Relaxed structures: Hf3S5Se

Sheets with different numbers of (0001) layers were taken from layered Hf3S5Se, stacked as in the bulk. Each sheet stands free in vacuum, and its atoms and in-plane lattice relaxed.

Hf3S5Se (R3), relaxed in PBE+D3(BJ) (VASP):
{"group": "R3", "cell": {"a": 6.263, "c": 17.503}, "sites": [["Hf", "9b", 0.0033, 0.3334, 0.3348], ["S", "3a", 0, 0, 0.2517], ["S", "3a", 0, 0, 0.585], ["S", "9b", 0.0004, 0.6695, 0.0836], ["Se", "3a", 0, 0, 0.9082]]}

A sheet of Hf3S5Se (R3), 1 layer, relaxed in r2SCAN+D3(BJ) (VASP):
9
Lattice="6.3151 0 0 -3.1575 5.469 0 0 0 16.0695" pbc="T T F"
S 4.226 0 6.522
S 1.045 1.809 6.522
S -2.113 3.66 6.522
Hf 2.124 0 7.939
Hf -1.062 1.839 7.939
Hf 2.096 3.63 7.939
S 3.158 1.823 9.365
S 0 3.646 9.365
Se 0 0 9.556

A sheet of Hf3S5Se (R3), 1 layer, relaxed in PBE+D3(BJ) (VASP):
9
Lattice="6.2836 0 0 -3.1418 5.4418 0 0 0 16.0695" pbc="T T F"
S 4.205 0 6.501
S 1.04 1.8 6.501
S -2.102 3.641 6.501
Hf 2.113 0 7.938
Hf -1.056 1.83 7.938
Hf 2.085 3.612 7.938
S 3.142 1.814 9.386
S 0 3.628 9.386
Se 0 0 9.583

A sheet of Hf3S5Se (R3), 2 layers, relaxed in r2SCAN+D3(BJ) (VASP):
18
Lattice="6.3092 0 0 -3.1546 5.4639 0 0 0 21.9036" pbc="T T F"
S 4.221 0 6.45
S 1.044 1.808 6.45
S -2.111 3.656 6.45
Hf 2.123 0 7.868
Hf -1.062 1.839 7.868
Hf 2.093 3.625 7.868
S 3.155 1.821 9.299
S 0 3.643 9.299
Se 0 0 9.475
S 4.196 0.014 12.428
S 1.068 1.823 12.428
S 4.199 3.627 12.428
Hf -1.033 1.821 13.845
Hf 2.094 3.659 13.845
Hf -1.061 5.448 13.845
S 0 0 15.272
S 0 3.643 15.272
Se 3.155 1.821 15.463

A sheet of Hf3S5Se (R3), 2 layers, relaxed in PBE+D3(BJ) (VASP):
18
Lattice="6.2733 0 0 -3.1367 5.4329 0 0 0 21.9036" pbc="T T F"
S 4.197 0 6.483
S 1.038 1.798 6.483
S -2.099 3.635 6.483
Hf 2.111 0 7.923
Hf -1.056 1.828 7.923
Hf 2.081 3.605 7.923
S 3.137 1.811 9.376
S 0 3.622 9.377
Se 0 0 9.555
S 4.172 0.013 12.351
S 1.062 1.813 12.351
S 4.176 3.607 12.351
Hf -1.027 1.811 13.787
Hf 2.082 3.638 13.787
Hf -1.055 5.417 13.787
S 0 0 15.238
S 0 3.622 15.238
Se 3.137 1.811 15.435

A sheet of Hf3S5Se (R3), 3 layers, relaxed in r2SCAN+D3(BJ) (VASP):
27
Lattice="6.3067 0 0 -3.1533 5.4617 0 0 0 27.7376" pbc="T T F"
S 4.22 0 6.377
S 1.044 1.807 6.377
S -2.11 3.654 6.377
Hf 2.122 0 7.796
Hf -1.061 1.838 7.796
Hf 2.092 3.624 7.796
S 3.153 1.821 9.227
S 0 3.641 9.228
Se 0 0 9.404
S 4.195 0.013 12.356
S 1.067 1.822 12.356
S 4.198 3.626 12.356
Hf -1.031 1.821 13.774
Hf 2.092 3.659 13.774
Hf -1.061 5.444 13.774
S 0 0 15.205
S 0 3.641 15.205
Se 3.153 1.821 15.381
S 1.041 1.834 18.333
S -2.085 3.643 18.333
S 1.044 5.446 18.333
Hf 2.093 0.016 19.75
Hf 5.246 1.804 19.75
Hf 2.121 3.641 19.75
S 0 0 21.178
S 3.153 1.821 21.178
Se 0 3.641 21.369

A sheet of Hf3S5Se (R3), 3 layers, relaxed in PBE+D3(BJ) (VASP):
27
Lattice="6.27 0 0 -3.135 5.43 0 0 0 27.7376" pbc="T T F"
S 4.195 0 6.484
S 1.038 1.797 6.484
S -2.097 3.633 6.484
Hf 2.11 0 7.924
Hf -1.055 1.827 7.924
Hf 2.08 3.603 7.924
S 3.135 1.81 9.378
S 0 3.62 9.379
Se 0 0 9.556
S 4.17 0.013 12.336
S 1.061 1.812 12.336
S 4.174 3.605 12.336
Hf -1.025 1.81 13.773
Hf 2.08 3.638 13.773
Hf -1.055 5.412 13.773
S 0 0 15.226
S 0 3.62 15.226
Se 3.135 1.81 15.403
S 1.035 1.823 18.183
S -2.073 3.622 18.183
S 1.039 5.415 18.183
Hf 2.081 0.016 19.62
Hf 5.216 1.794 19.62
Hf 2.108 3.62 19.62
S 0 0 21.072
S 3.135 1.81 21.071
Se 0 3.62 21.268
